Cd2Cu (P4/mmm)

Cd2Cu was derived from Ag2Cu (P4/mmm) by replacing Ag by Cd.

How was it computed?
Structure relaxed by r2SCAN in our DFT code. Relaxed separately: PBEsol (our DFT code).

Computing times, on virtual CPUs of a shared AMD EPYC server
Method | k-points | One run
r2SCAN (our DFT code) | 13×13×3 | 41 s on 1 CPU
PBEsol (our DFT code) | 13×13×3 | 28 s on 1 CPU
r2SCAN+SOC (our DFT code) | 13×13×3 | 65 s on 2 CPUs
r2SCAN-L (VASP) | 13×13×3 | not given
HSE06 (our DFT code) | 11×11×3 | 51 s on 6 CPUs
One run is the wall time to compute the 6-atom cell from scratch, at fixed geometry with those k-points, plus any analysis of its bands, orbitals and charges, which differs between methods.

The plasma energy is the unscreened one, from the bands' slopes on the Fermi surface, which was sampled on a fine grid of its own, and not on the k-mesh. It is not the plasmon's energy, which is shifted by transitions between bands. Among metals that have been measured, Drude fits to optical data mostly come within 10% of such values for simple and noble metals. They are up to about 40% lower for transition metals and their compounds, and lower still for strongly correlated ones. The mean over directions is a root mean square. The product ρλ of resistivity and mean free path follows from the Fermi surface alone, which was sampled on a fine grid of its own, and not on the k-mesh. It assumes one mean free path λ for all electrons, and gives neither ρ nor λ by itself. The smaller it is, the less resistivity a thin film's or wire's surfaces add. As a guide to real films it is rough: among metals that have been measured, fits to resistivity against thickness match it for some, and are larger for most, at times tenfold. The mean over directions is a harmonic one.

Where are the atoms?
data_Cd2Cu
_symmetry_space_group_name_H-M 'P4/mmm'
_symmetry_Int_Tables_number 123
_cell_length_a 3.128
_cell_length_b 3.128
_cell_length_c 10.719
_cell_angle_alpha 90
_cell_angle_beta 90
_cell_angle_gamma 90
loop_
_atom_site_label
_atom_site_fract_x
_atom_site_fract_y
_atom_site_fract_z
Cu1 0 0 0.3522
Cd1 0 0 0
Cd2 0.5 0.5 0.5
Cd3 0.5 0.5 0.2004

What is known of its stability?
At 0 K, PBEsol finds no imaginary vibration at the zone centre, though the machine-learned potential MACE-MPA-0 finds it unstable, with imaginary vibration in a supercell of 24 atoms (down to 28i cm⁻¹). In r2SCAN it is unstable against its elements.

What does the calculation predict?
Property | r2SCAN | PBEsol
Formation energy (eV/atom) | 0.053 | 0.044
Volume per atom (Å³) | 17.48 | 17.02
Drude plasma energy (mean over directions), in eV | 8.44 | 8.38
Resistivity times mean free path, ρλ (mean over directions), in 10⁻¹⁶ Ω m² | 10.48 | 10.29

It has no band gap in r2SCAN. It has none in HSE06 either.